Crystal record: C22H12Te4 (P-1)

C22H12Te4 was modelled from C22H12S4 (P-1) by replacing S by Te.

Structure relaxed by r2SCAN+D3(BJ) in our DFT code. Also run on that structure: the hybrid DD-RSH-CAM+SOC (our DFT code).

Computing times, on virtual CPUs of a shared AMD EPYC server
Method | k-points | One run
r2SCAN+D3(BJ) (our DFT code) | 4×3×1 | 91 s on 4 CPUs
r2SCAN+rVV10+SOC (our DFT code) | 4×3×1 | 49 s on 16 CPUs
DD-RSH-CAM+SOC (our DFT code) | 2×2×1 | 2.6 min on 12 CPUs
HSE06+D3(BJ) (our DFT code) | 3×2×1 | 4.2 min on 4 CPUs
One run is the wall time to compute the 76-atom cell from scratch, at fixed geometry with those k-points, plus any analysis of its bands, orbitals and charges, which differs between methods. One run of DD-RSH-CAM+SOC (our DFT code) leaves out the run for its permittivity. Semilocal runs correct the energies, forces and stresses of HSE06+D3(BJ) (our DFT code) for a coarse k-mesh, and a single run's time leaves them out.

The formation energy's elemental references include diamond-cubic C. DD-RSH-CAM is a range-separated dielectric-dependent hybrid on PBE, with full exact exchange at short range and a share 1/ε∞ at long range. Its range is here the published mean, and isn't fitted. By the cell's electronic permittivity in PBEsol, 1/ε∞ is 20.0%.

The crystal is triclinic (P-1). Its primitive cell in POSCAR format:
C22H12Te4
1.0
6.305 0.097 -0.0594
0.7837 8.6818 -0.3454
2.3324 0.2627 17.7178
H C Te
24 44 8
Direct
0.5288 0.9129 0.3005
0.4712 0.0871 0.6995
0.398 0.8078 0.4225
0.602 0.1922 0.5775
0.1247 0.6801 0.5015
0.8753 0.3199 0.4985
0.8194 0.5844 0.4451
0.1806 0.4156 0.5549
0.789 0.6178 0.3099
0.211 0.3822 0.6901
0.9284 0.7124 0.1867
0.0716 0.2876 0.8133
0.0956 0.1666 0.2494
0.9044 0.8334 0.7506
0.9529 0.0514 0.3669
0.0471 0.9486 0.6331
0.6526 0.0259 0.4654
0.3474 0.9741 0.5346
0.2986 0.1816 0.4618
0.7014 0.8184 0.5382
0.249 0.3635 0.3594
0.751 0.6365 0.6406
0.3912 0.4767 0.2408
0.6088 0.5233 0.7592
0.4623 0.9744 0.0338
0.5377 0.0256 0.9662
0.3788 0.8914 0.1999
0.6212 0.1086 0.8001
0.3989 0.8691 0.275
0.6011 0.1309 0.725
0.2486 0.7907 0.321
0.7514 0.2093 0.679
0.2638 0.7674 0.3983
0.7362 0.2326 0.6017
0.1115 0.6953 0.4421
0.8885 0.3047 0.5579
0.9386 0.6412 0.4101
0.0614 0.3588 0.5899
0.9208 0.6601 0.3348
0.0792 0.3399 0.6652
0.0738 0.7354 0.2886
0.9262 0.2646 0.7114
0.0597 0.757 0.2111
0.9403 0.243 0.7889
0.2091 0.8322 0.167
0.7909 0.1678 0.833
0.9687 0.4826 0.0358
0.0313 0.5174 0.9642
0.9122 0.3297 0.1874
0.0878 0.6703 0.8126
0.9426 0.2352 0.247
0.0574 0.7648 0.753
0.7743 0.2212 0.3055
0.2257 0.7788 0.6945
0.7993 0.1193 0.3654
0.2007 0.8807 0.6346
0.6306 0.1053 0.4202
0.3694 0.8947 0.5798
0.4308 0.1937 0.4183
0.5692 0.8063 0.5817
0.4022 0.295 0.3612
0.5978 0.705 0.6388
0.5717 0.3108 0.3032
0.4283 0.6892 0.6968
0.5457 0.4096 0.2421
0.4543 0.5904 0.7579
0.7104 0.4177 0.1846
0.2896 0.5823 0.8154
0.5956 0.0167 0.1339
0.4044 0.9833 0.8661
0.1856 0.8578 0.0519
0.8144 0.1422 0.9481
0.1658 0.3438 0.1009
0.8342 0.6562 0.8991
0.6572 0.5484 0.0896
0.3428 0.4516 0.9104

At 0 K, rVV10 in our DFT code finds a vibration that is very soft or unstable. In r2SCAN+D3(BJ) it is unstable against its elements.

Property | r2SCAN+D3(BJ) | DD-RSH-CAM+SOC
Band gap (eV) | 0.94 | 1.94
Formation energy (eV/atom) | 0.130 | n/a
Volume per atom (Å³) | 12.77 | n/a
Bulk modulus (GPa) | 11 | n/a

In r2SCAN+D3(BJ) the gap is indirect; the valence edge is mainly Te p and C p; the conduction edge is mainly Te p and C p. VdW-DF2 in the program VASP disagrees on the volume per atom, giving 13.94 Å³.